Relaxed structures: Cs2O

Hydrostatic pressure was applied to Cs2O. The atoms and the lattice relaxed at each pressure.

Cs2O (R-3m), relaxed in PBEsol (Quantum ESPRESSO):
{"group": "R-3m", "cell": {"a": 4.102, "c": 20.717}, "sites": [["Cs", "6c", 0, 0, 0.2606], ["O", "3a", 0, 0, 0]]}

Cs2O (R-3m), at 2 GPa, relaxed in r2SCAN (VASP):
{"group": "R-3m", "cell": {"a": 4.093, "c": 18.765}, "sites": [["Cs", "6c", 0, 0, 0.2525], ["O", "3a", 0, 0, 0]]}

Cs2O (R-3m), at 2 GPa, relaxed in PBEsol (Quantum ESPRESSO):
{"group": "R-3m", "cell": {"a": 3.985, "c": 18.785}, "sites": [["Cs", "6c", 0, 0, 0.2527], ["O", "3a", 0, 0, 0]]}

Cs2O (R-3m), at 4 GPa, relaxed in r2SCAN (VASP):
{"group": "R-3m", "cell": {"a": 3.999, "c": 18.407}, "sites": [["Cs", "6c", 0, 0, 0.2504], ["O", "3a", 0, 0, 0]]}

Cs2O (R-3m), at 4 GPa, relaxed in PBEsol (Quantum ESPRESSO):
{"group": "R-3m", "cell": {"a": 3.895, "c": 18.373}, "sites": [["Cs", "6c", 0, 0, 0.2504], ["O", "3a", 0, 0, 0]]}

Cs2O (R-3m), at 6 GPa, relaxed in r2SCAN (VASP):
{"group": "R-3m", "cell": {"a": 3.92, "c": 18.241}, "sites": [["Cs", "6c", 0, 0, 0.2492], ["O", "3a", 0, 0, 0]]}

Cs2O (R-3m), at 6 GPa, relaxed in PBEsol (Quantum ESPRESSO):
{"group": "R-3m", "cell": {"a": 3.82, "c": 18.193}, "sites": [["Cs", "6c", 0, 0, 0.249], ["O", "3a", 0, 0, 0]]}
